Relaxed structures: TlSbPBr

One point defect at a time was put into TlSbPBr: Sb vacancy; Tl-on-Sb antisite. The perfect cell has 28 atoms. Its lattice was held, and the atoms relaxed.

A neutral Sb vacancy in TlSbPBr (R3m), 28-atom cell, relaxed in PBEsol (VASP):
{"group": "R3", "cell": {"a": 10.51, "c": 24.101}, "sites": [["Br", "3a", 0, 0, 0.2483], ["Br", "9b", 0.0524, 0.2415, 0.9137], ["Br", "9b", 0.1407, 0.7137, 0.2462], ["P", "3a", 0, 0, 0.7382], ["P", "9b", 0.0392, 0.237, 0.4052], ["P", "9b", 0.1354, 0.7145, 0.7405], ["Sb", "9b", 0.0568, 0.2441, 0.6856], ["Sb", "9b", 0.1343, 0.7101, 0.0186], ["Tl", "3a", 0, 0, 0.4983], ["Tl", "9b", 0.0427, 0.2324, 0.1622], ["Tl", "9b", 0.1427, 0.7109, 0.4944]]}

A neutral Tl-on-Sb antisite in TlSbPBr (R3m), 28-atom cell, relaxed in PBEsol (VASP):
{"group": "R3", "cell": {"a": 10.51, "c": 24.101}, "sites": [["Br", "3a", 0, 0, 0.2482], ["Br", "9b", 0.0511, 0.2341, 0.9178], ["Br", "9b", 0.1445, 0.7161, 0.2467], ["P", "3a", 0, 0, 0.7378], ["P", "9b", 0.0433, 0.2365, 0.4048], ["P", "9b", 0.1311, 0.7165, 0.7389], ["Sb", "9b", 0.0488, 0.2374, 0.6825], ["Sb", "9b", 0.1398, 0.7087, 0.0157], ["Tl", "3a", 0, 0, 0.0212], ["Tl", "3a", 0, 0, 0.495], ["Tl", "9b", 0.0416, 0.2345, 0.1627], ["Tl", "9b", 0.1486, 0.7194, 0.4968]]}
